Relaxed structures: LaGaO3

In LaGaO3, every La atom was replaced by Ce, Pr, Nd or Gd. Each began in the structure of LaGaO3, and the atoms and the lattice relaxed within its symmetry.

LaGaO3 (Pm-3m), unstable to distortion according to a learned potential, relaxed in PBEsol (VASP):
{"group": "Pm-3m", "cell": {"a": 3.866}, "sites": [["Ga", "1b", 0.5, 0.5, 0.5], ["La", "1a", 0, 0, 0], ["O", "3c", 0, 0.5, 0.5]]}

LaGaO3 (Pm-3m), unstable to distortion according to a learned potential, relaxed in PBEsol+D3 (GPAW):
{"group": "Pm-3m", "cell": {"a": 3.883}, "sites": [["Ga", "1b", 0.5, 0.5, 0.5], ["La", "1a", 0, 0, 0], ["O", "3c", 0, 0.5, 0.5]]}

LaGaO3 (Pm-3m), unstable to distortion according to a learned potential, relaxed in mBEEF (VASP):
{"group": "Pm-3m", "cell": {"a": 3.873}, "sites": [["Ga", "1b", 0.5, 0.5, 0.5], ["La", "1a", 0, 0, 0], ["O", "3c", 0, 0.5, 0.5]]}

CeGaO3 (Pm-3m), spin-polarized, unstable to distortion according to a learned potential, relaxed in PBEsol (VASP):
{"group": "Pm-3m", "cell": {"a": 3.845}, "sites": [["Ce", "1a", 0, 0, 0], ["Ga", "1b", 0.5, 0.5, 0.5], ["O", "3c", 0, 0.5, 0.5]]}

CeGaO3 (Pm-3m), spin-polarized, unstable to distortion according to a learned potential, relaxed in PBEsol+D3 (GPAW):
{"group": "Pm-3m", "cell": {"a": 3.864}, "sites": [["Ce", "1a", 0, 0, 0], ["Ga", "1b", 0.5, 0.5, 0.5], ["O", "3c", 0, 0.5, 0.5]]}

CeGaO3 (Pm-3m), spin-polarized, unstable to distortion according to a learned potential, relaxed in r2SCAN (VASP):
{"group": "Pm-3m", "cell": {"a": 3.865}, "sites": [["Ce", "1a", 0, 0, 0], ["Ga", "1b", 0.5, 0.5, 0.5], ["O", "3c", 0, 0.5, 0.5]]}

PrGaO3 (Pm-3m), spin-polarized, unstable to distortion according to a learned potential, relaxed in PBEsol (VASP):
{"group": "Pm-3m", "cell": {"a": 3.833}, "sites": [["Ga", "1b", 0.5, 0.5, 0.5], ["O", "3c", 0, 0.5, 0.5], ["Pr", "1a", 0, 0, 0]]}

PrGaO3 (Pm-3m), spin-polarized, unstable to distortion according to a learned potential, relaxed in r2SCAN (VASP):
{"group": "Pm-3m", "cell": {"a": 3.85}, "sites": [["Ga", "1b", 0.5, 0.5, 0.5], ["O", "3c", 0, 0.5, 0.5], ["Pr", "1a", 0, 0, 0]]}

NdGaO3 (Pm-3m), spin-polarized, unstable to distortion according to a learned potential, relaxed in PBEsol (VASP):
{"group": "Pm-3m", "cell": {"a": 3.826}, "sites": [["Ga", "1b", 0.5, 0.5, 0.5], ["Nd", "1a", 0, 0, 0], ["O", "3c", 0, 0.5, 0.5]]}

NdGaO3 (Pm-3m), spin-polarized, unstable to distortion according to a learned potential, relaxed in r2SCAN (VASP):
{"group": "Pm-3m", "cell": {"a": 3.842}, "sites": [["Ga", "1b", 0.5, 0.5, 0.5], ["Nd", "1a", 0, 0, 0], ["O", "3c", 0, 0.5, 0.5]]}

GdGaO3 (Pm-3m), spin-polarized, unstable to distortion according to a learned potential, relaxed in r2SCAN (VASP):
{"group": "Pm-3m", "cell": {"a": 3.818}, "sites": [["Ga", "1b", 0.5, 0.5, 0.5], ["Gd", "1a", 0, 0, 0], ["O", "3c", 0, 0.5, 0.5]]}

GdGaO3 (Pm-3m), spin-polarized, unstable to distortion according to a learned potential, relaxed in mBEEF (VASP):
{"group": "Pm-3m", "cell": {"a": 3.819}, "sites": [["Ga", "1b", 0.5, 0.5, 0.5], ["Gd", "1a", 0, 0, 0], ["O", "3c", 0, 0.5, 0.5]]}

GdGaO3 (Pm-3m), held on the lattice of LaGaO3, spin-polarized, relaxed in PBEsol (VASP):
{"group": "Pm-3m", "cell": {"a": 3.866}, "sites": [["Ga", "1b", 0.5, 0.5, 0.5], ["Gd", "1a", 0, 0, 0], ["O", "3c", 0, 0.5, 0.5]]}

GdGaO3 (Pm-3m), held on the lattice of LaGaO3, spin-polarized, relaxed in r2SCAN (VASP):
{"group": "Pm-3m", "cell": {"a": 3.883}, "sites": [["Ga", "1b", 0.5, 0.5, 0.5], ["Gd", "1a", 0, 0, 0], ["O", "3c", 0, 0.5, 0.5]]}
